Relaxed structures: NaHg2

The outermost plane of Hg on both faces of a (10-10) film of NaHg2 was replaced by Al, Ag or In. The film has 9 atoms in its cell. They relaxed, at the in-plane lattice that an earlier step gave it.

A (10-10) film of NaHg2, about 14 Å thick, relaxed in PBE (VASP):
9
Lattice="5.1886 0 0 0 3.3194 0 0 0 24.9658" pbc="T T F"
Hg 0 1.66 6.239
Na 2.594 0 8.049
Hg 0 1.66 9.404
Hg 2.594 1.66 10.981
Na 0 0 12.483
Hg 2.594 1.66 13.985
Hg 0 1.66 15.562
Na 2.594 0 16.917
Hg 0 1.66 18.727

A (10-10) film of NaHg2, about 14 Å thick, relaxed in BLYP (SIESTA):
9
Lattice="5.1886 0 0 0 3.3194 0 0 0 24.9658" pbc="T T F"
Hg 0 1.66 6.357
Na 2.594 0 8.17
Hg 0 1.66 9.477
Hg 2.594 1.66 11.002
Na 0 0 12.483
Hg 2.594 1.66 13.963
Hg 0 1.66 15.489
Na 2.594 0 16.796
Hg 0 1.66 18.608

A (10-10) film of NaHg2, about 14 Å thick, with Al for the outermost Hg, relaxed in PBE (VASP):
9
Lattice="5.1886 0 0 0 3.3194 0 0 0 25.4346" pbc="T T F"
Al 0 1.66 6.916
Na 2.594 0 8.189
Hg 0 1.66 9.614
Hg 2.594 1.66 11.196
Na 0 0 12.717
Hg 2.594 1.66 14.238
Hg 0 1.66 15.821
Na 2.594 0 17.245
Al 0 1.66 18.519

A (10-10) film of NaHg2, about 14 Å thick, with Al for the outermost Hg, relaxed in BLYP (SIESTA):
9
Lattice="5.1886 0 0 0 3.3194 0 0 0 25.4346" pbc="T T F"
Al 0 1.66 6.878
Na 2.594 0 8.454
Hg 0 1.66 9.652
Hg 2.594 1.66 11.236
Na 0 0 12.717
Hg 2.594 1.66 14.199
Hg 0 1.66 15.782
Na 2.594 0 16.98
Al 0 1.66 18.556

A (10-10) film of NaHg2, about 14 Å thick, with Ag for the outermost Hg, relaxed in PBE (VASP):
9
Lattice="5.1886 0 0 0 3.3194 0 0 0 25.4346" pbc="T T F"
Ag 0 1.66 6.976
Na 2.594 0 8.186
Hg 0 1.66 9.779
Hg 2.594 1.66 11.219
Na 0 0 12.717
Hg 2.594 1.66 14.216
Hg 0 1.66 15.656
Na 2.594 0 17.248
Ag 0 1.66 18.459

A (10-10) film of NaHg2, about 14 Å thick, with Ag for the outermost Hg, relaxed in BLYP (SIESTA):
9
Lattice="5.1886 0 0 0 3.3194 0 0 0 25.4346" pbc="T T F"
Ag 0 1.66 6.97
Na 2.594 0 8.381
Hg 0 1.66 9.837
Hg 2.594 1.66 11.252
Na 0 0 12.717
Hg 2.594 1.66 14.183
Hg 0 1.66 15.598
Na 2.594 0 17.053
Ag 0 1.66 18.464

A (10-10) film of NaHg2, about 14 Å thick, with In for the outermost Hg, relaxed in PBE (VASP):
9
Lattice="5.1886 0 0 0 3.3194 0 0 0 25.4346" pbc="T T F"
In 0 1.66 6.634
Na 2.594 0 8.296
Hg 0 1.66 9.61
Hg 2.594 1.66 11.206
Na 0 0 12.717
Hg 2.594 1.66 14.229
Hg 0 1.66 15.825
Na 2.594 0 17.139
In 0 1.66 18.801

A (10-10) film of NaHg2, about 14 Å thick, with In for the outermost Hg, relaxed in BLYP (SIESTA):
9
Lattice="5.1886 0 0 0 3.3194 0 0 0 25.4346" pbc="T T F"
In 0 1.66 6.622
Na 2.594 0 8.502
Hg 0 1.66 9.666
Hg 2.594 1.66 11.24
Na 0 0 12.717
Hg 2.594 1.66 14.195
Hg 0 1.66 15.769
Na 2.594 0 16.933
In 0 1.66 18.812
